Relaxed structures: Co4Zn

Hydrostatic pressure was applied to Co4Zn. The atoms and the lattice relaxed at each pressure.

Co4Zn (I4/m), at 4 GPa, spin-polarized, relaxed in r2SCAN:
{"group": "I4/m", "cell": {"a": 5.582, "c": 3.537}, "sites": [["Co", "8h", 0.0948, 0.6975, 0.5], ["Zn", "2a", 0, 0, 0]]}

Co4Zn (I4/m), at 4 GPa, spin-polarized, relaxed in PBEsol:
{"group": "I4/m", "cell": {"a": 5.508, "c": 3.502}, "sites": [["Co", "8h", 0.0925, 0.6978, 0.5], ["Zn", "2a", 0, 0, 0]]}

Co4Zn (I4/m), at 8 GPa, spin-polarized, relaxed in r2SCAN:
{"group": "I4/m", "cell": {"a": 5.545, "c": 3.519}, "sites": [["Co", "8h", 0.0949, 0.6976, 0.5], ["Zn", "2a", 0, 0, 0]]}

Co4Zn (I4/m), at 8 GPa, spin-polarized, relaxed in PBEsol:
{"group": "I4/m", "cell": {"a": 5.477, "c": 3.482}, "sites": [["Co", "8h", 0.0928, 0.6979, 0.5], ["Zn", "2a", 0, 0, 0]]}

Co4Zn (I4/m), at 12 GPa, spin-polarized, relaxed in r2SCAN:
{"group": "I4/m", "cell": {"a": 5.51, "c": 3.502}, "sites": [["Co", "8h", 0.0948, 0.6977, 0.5], ["Zn", "2a", 0, 0, 0]]}

Co4Zn (I4/m), at 12 GPa, spin-polarized, relaxed in PBEsol:
{"group": "I4/m", "cell": {"a": 5.448, "c": 3.463}, "sites": [["Co", "8h", 0.0931, 0.698, 0.5], ["Zn", "2a", 0, 0, 0]]}

Co4Zn (I4/m), at 16 GPa, spin-polarized, relaxed in r2SCAN:
{"group": "I4/m", "cell": {"a": 5.478, "c": 3.487}, "sites": [["Co", "8h", 0.0948, 0.6978, 0.5], ["Zn", "2a", 0, 0, 0]]}

Co4Zn (I4/m), at 16 GPa, spin-polarized, relaxed in PBEsol:
{"group": "I4/m", "cell": {"a": 5.423, "c": 3.445}, "sites": [["Co", "8h", 0.0934, 0.698, 0.5], ["Zn", "2a", 0, 0, 0]]}
